Crystal record: ScRhPtSn (I-4m2)

The starting structure is a calculated one from the Alexandria database (agm005181588).

Method
The geometry is from r2SCAN (our DFT code, 500 eV cutoff) under symmetry constraints. Single-point runs followed with the hybrid HSE06 (our DFT code). Values from PBEsol (our DFT code) and the machine-learned potential PET-MAD-S 1.6 follow a separate relaxation.

Computing times, on virtual CPUs of a shared AMD EPYC server
Method | k-points | One run
r2SCAN (our DFT code) | 12×12×12 | 77 s on 1 CPU
r2SCAN (GPAW) | 12×12×12 | not given
PBEsol (our DFT code) | 12×12×12 | 48 s on 1 CPU
mBEEF (VASP) | 12×12×12 | not given
r2SCAN+D3(BJ) (our DFT code) | 12×12×12 | 34 s on 1 CPU
HSE06 (our DFT code) | 11×11×11 | 55 s on 8 CPUs
PET-MAD-S 1.6 | n/a | under 1 s on 1 CPU
PBEsol+DMFT (w2dynamics) | 8×8×8 | not given
One run is the wall time to compute the 4-atom cell from scratch, at fixed geometry with those k-points, plus any analysis of its bands, orbitals and charges, which differs between methods. DMFT's k-points and times are for primitive cells, which can have fewer atoms, and one run covers its bands and all the iterations of its loop.

The Fermi velocity is from interpolated bands, which at times puts it 10 to 20% too low. HSE06 tends to make a metal's bands too wide and its moments too large, so a GGA is often nearer to measurement. The density of states is a broadened average over interpolated bands, and can be 20% or more from the value at the Fermi level itself.

Structure
data_ScRhPtSn
_symmetry_space_group_name_H-M 'I-4m2'
_symmetry_Int_Tables_number 119
_cell_length_a 4.217
_cell_length_b 4.217
_cell_length_c 7.587
_cell_angle_alpha 90
_cell_angle_beta 90
_cell_angle_gamma 90
loop_
_atom_site_label
_atom_site_fract_x
_atom_site_fract_y
_atom_site_fract_z
Sc1 0 0 0
Rh1 0.5 0 0.25
Sn1 0 0 0.5
Pt1 0 0.5 0.25

Properties
Property | r2SCAN | HSE06 | PBEsol | PET-MAD-S 1.6
Formation energy (eV/atom) | −0.938 | n/a | −0.909 | −0.932
Volume per atom (Å³) | 16.86 | n/a | 16.54 | 16.95
Bulk modulus (GPa) | n/a | n/a | 172 | 145
Density of states at E_F (states/eV per atom) | 0.35 | 0.18 | 0.37 | n/a
Shear modulus (GPa) | n/a | n/a | 63 | 46
Debye temperature from elasticity (K) | n/a | n/a | 305 | 262
Highest phonon at Γ (cm⁻¹) | n/a | n/a | 271 | 250
Mean Fermi velocity (10⁵ m/s) | 3.3 | 4.6 | 3.0 | n/a

It has no band gap in r2SCAN. It has none in HSE06 either. Dynamical mean-field theory (PBEsol+DMFT in w2dynamics; U = 4.5 eV and J = 0.67 eV on Rh d) describes the paramagnet at 600 K. Such results depend on U and J. The paramagnet is a Fermi liquid. It has a mass enhancement of 1.0 and no large unscreened d moment.

Stability
At 0 K, PBEsol finds no imaginary vibration at the zone centre.